Relaxed structures: YZrZn6

In YZrZn6, every Y atom was replaced by Sc, La or Lu. Each began in the structure of YZrZn6, and the atoms and the lattice relaxed within its symmetry.

YZrZn6 (P-6m2), relaxed in r2SCAN+D3(BJ)-ATM:
{"group": "P-6m2", "cell": {"a": 5.998, "c": 4.317}, "sites": [["Y", "1a", 0, 0, 0], ["Zn", "3j", 0.5113, 0.0227, 0], ["Zn", "3k", 0.3678, 0.1839, 0.5], ["Zr", "1d", "1/3", "2/3", 0.5]]}

ScZrZn6 (P-6m2), relaxed in PBEsol:
{"group": "P-6m2", "cell": {"a": 5.798, "c": 4.311}, "sites": [["Sc", "1a", 0, 0, 0], ["Zn", "3j", 0.5096, 0.0193, 0], ["Zn", "3k", 0.3488, 0.1744, 0.5], ["Zr", "1d", "1/3", "2/3", 0.5]]}

ScZrZn6 (P-6m2), relaxed in r2SCAN+D3(BJ)-ATM:
{"group": "P-6m2", "cell": {"a": 5.816, "c": 4.319}, "sites": [["Sc", "1a", 0, 0, 0], ["Zn", "3j", 0.5102, 0.0205, 0], ["Zn", "3k", 0.3494, 0.1747, 0.5], ["Zr", "1d", "1/3", "2/3", 0.5]]}

LaZrZn6 (P-6m2), relaxed in PBEsol:
{"group": "P-6m2", "cell": {"a": 6.172, "c": 4.312}, "sites": [["La", "1a", 0, 0, 0], ["Zn", "3j", 0.5099, 0.0199, 0], ["Zn", "3k", 0.3813, 0.1907, 0.5], ["Zr", "1d", "1/3", "2/3", 0.5]]}

LaZrZn6 (P-6m2), relaxed in r2SCAN+D3(BJ)-ATM:
{"group": "P-6m2", "cell": {"a": 6.223, "c": 4.309}, "sites": [["La", "1a", 0, 0, 0], ["Zn", "3j", 0.5116, 0.0232, 0], ["Zn", "3k", 0.3841, 0.1921, 0.5], ["Zr", "1d", "1/3", "2/3", 0.5]]}

LuZrZn6 (P-6m2), relaxed in PBEsol:
{"group": "P-6m2", "cell": {"a": 5.884, "c": 4.321}, "sites": [["Lu", "1a", 0, 0, 0], ["Zn", "3j", 0.51, 0.0199, 0], ["Zn", "3k", 0.3583, 0.1792, 0.5], ["Zr", "1d", "1/3", "2/3", 0.5]]}

LuZrZn6 (P-6m2), relaxed in r2SCAN+D3(BJ)-ATM:
{"group": "P-6m2", "cell": {"a": 5.908, "c": 4.324}, "sites": [["Lu", "1a", 0, 0, 0], ["Zn", "3j", 0.5109, 0.0217, 0], ["Zn", "3k", 0.3592, 0.1796, 0.5], ["Zr", "1d", "1/3", "2/3", 0.5]]}

ScZrZn6 (P-6m2), held on the lattice of YZrZn6, relaxed in r2SCAN:
{"group": "P-6m2", "cell": {"a": 6.029, "c": 4.33}, "sites": [["Sc", "1a", 0, 0, 0], ["Zn", "3j", 0.5118, 0.0237, 0], ["Zn", "3k", 0.3546, 0.1773, 0.5], ["Zr", "1d", "1/3", "2/3", 0.5]]}

ScZrZn6 (P-6m2), held on the lattice of YZrZn6, relaxed in PBEsol:
{"group": "P-6m2", "cell": {"a": 5.964, "c": 4.316}, "sites": [["Sc", "1a", 0, 0, 0], ["Zn", "3j", 0.5107, 0.0214, 0], ["Zn", "3k", 0.3525, 0.1763, 0.5], ["Zr", "1d", "1/3", "2/3", 0.5]]}

ScZrZn6 (P-6m2), held on the lattice of YZrZn6, relaxed in r2SCAN+D3(BJ)-ATM:
{"group": "P-6m2", "cell": {"a": 5.998, "c": 4.317}, "sites": [["Sc", "1a", 0, 0, 0], ["Zn", "3j", 0.5118, 0.0236, 0], ["Zn", "3k", 0.3538, 0.1769, 0.5], ["Zr", "1d", "1/3", "2/3", 0.5]]}
